Relaxed structures: KO4I

One point defect at a time was put into KO4I: K vacancy; I vacancy; Cu interstitial. The perfect cell has 24 atoms. Its lattice was held, and the atoms relaxed.

A neutral K vacancy in KO4I (I41/a), 24-atom cell, spin-polarized, relaxed in PBE (VASP):
23
Lattice="-2.9321 -2.9321 6.4856 2.9321 2.9321 6.4856 -5.8643 5.8643 0" pbc="T T T"
I -0.066 0.068 0.003
O -4.605 3.684 2.173
O -1.281 2.172 2.26
K -2.932 0 3.245
I 0 2.932 3.279
O -5.097 1.656 4.227
O -6.632 4.208 4.227
O 0.747 1.66 4.307
O -0.747 4.204 4.307
O -2.108 1.582 5.471
O -3.685 4.123 5.5
I -2.866 2.864 6.488
K -5.781 5.778 6.471
O -4.121 2.065 7.51
O 1.579 2.221 7.473
O -1.579 3.643 7.473
O -7.607 3.8 7.51
O -1.651 0.76 8.745
O -4.192 5.113 8.659
I -2.932 5.864 9.699
O -0.824 1.35 11.957
O -5.111 4.673 11.986
K -3.015 3.018 12.957

A neutral I vacancy in KO4I (I41/a), 24-atom cell, spin-polarized, relaxed in PBE (VASP):
23
Lattice="-2.9321 -2.9321 6.4856 2.9321 2.9321 6.4856 -5.8643 5.8643 0" pbc="T T T"
O -1.31 2.192 2.149
O -5.454 4.203 3.114
K -2.932 5.864 3.329
O -6.376 4.572 3.892
O 0.747 1.649 4.19
O -0.747 4.216 4.19
O -2.414 1.668 5.345
O -3.732 4.359 5.573
K -0.13 0.112 6.373
I -2.957 2.99 6.454
I -2.908 8.739 6.454
O 1.521 2.23 7.336
O -1.521 3.635 7.336
O -4.223 2.287 7.539
O -7.505 3.577 7.539
O -1.622 0.74 8.634
I -2.932 0 9.644
K 0 2.932 9.566
O -3.343 4.593 9.6
O -2.42 4.224 10.378
O -0.518 1.264 11.831
O -5.064 4.437 12.059
K -2.802 2.82 12.859

A neutral Cu interstitial in KO4I (I41/a), 24-atom cell, spin-polarized, relaxed in PBE (VASP):
25
Lattice="-2.9321 -2.9321 6.4856 2.9321 2.9321 6.4856 -5.8643 5.8643 0" pbc="T T T"
O -1.821 2.174 2.621
O -4.301 3.578 2.684
Cu -3.009 2.848 4.037
O 0.684 1.667 4.058
O -0.704 4.159 4.195
O -6.579 4.067 4.264
O -2.239 1.717 5.382
O -3.595 3.807 5.581
K -5.705 5.88 6.228
I -8.726 2.974 6.475
K -0.045 5.83 6.459
I -2.694 2.738 6.931
O -7.469 3.821 7.449
O 1.831 2.184 7.582
O -4.194 2.056 7.696
O -2.054 4.299 7.703
O -1.476 1.697 7.845
O -4.539 5.327 8.71
I -3.051 -0.015 9.493
I -3.025 5.729 9.63
K 0.111 2.633 9.732
K -5.853 3.119 9.696
O -2.485 4.313 10.594
O -0.775 1.291 11.986
O -5.082 4.576 11.986
